Computed properties of LaScAlN3 (I4mm)

This crystal was built from YScInN3 (I4mm; itself made from ScN by substitution) by replacing In by Al, then replacing Y by La.

Method
We optimised the atoms and lattice with plane-wave PBE in VASP, keeping the symmetry. For comparison we relaxed it with the machine-learned potential PET-OMat-S.

Computing times, on virtual CPUs of a shared server
Method | k-points | One run
PBE (VASP) | 12×12×12 | 2.4 min on 2 CPUs
PET-OMat-S | n/a | under 1 s on 1 CPU
One run is the wall time to compute the 6-atom cell from scratch, at fixed geometry with those k-points, plus any analysis of its bands, orbitals and charges, which differs between methods.

A machine-learned potential finds that this structure, once disturbed, distorts and gains at least 244 meV per atom.

Structure
data_LaScAlN3
_symmetry_space_group_name_H-M 'I4mm'
_symmetry_Int_Tables_number 107
_cell_length_a 3.307
_cell_length_b 3.307
_cell_length_c 14.779
_cell_angle_alpha 90
_cell_angle_beta 90
_cell_angle_gamma 90
loop_
_atom_site_label
_atom_site_fract_x
_atom_site_fract_y
_atom_site_fract_z
N1 0 0 0.1445
N2 0 0 0.875
N3 0 0 0.5049
Sc1 0 0 0.6364
La1 0 0 0.3344
Al1 0 0 0.0048

La has 6 N at 2.41 to 2.81 Å; Sc has 5 N at 1.94 to 2.34 Å; Al has 6 N at 1.92 to 2.34 Å.

Properties
Property | PBE | PET-OMat-S
Band gap (eV) | 0.40 | n/a
Formation energy (eV/atom) | −1.147 | −1.210
Volume per atom (Å³) | 13.47 | 13.40

In PBE the gap is direct; the valence edge is mainly N p; the conduction edge is mainly La d. Local-orbital PBEsol in the program CP2K disagrees on the band gap, giving 0.09 eV.

Stability
At 0 K, PET-OMat-S finds it unstable, with imaginary vibration at the zone centre (down to 218i cm⁻¹).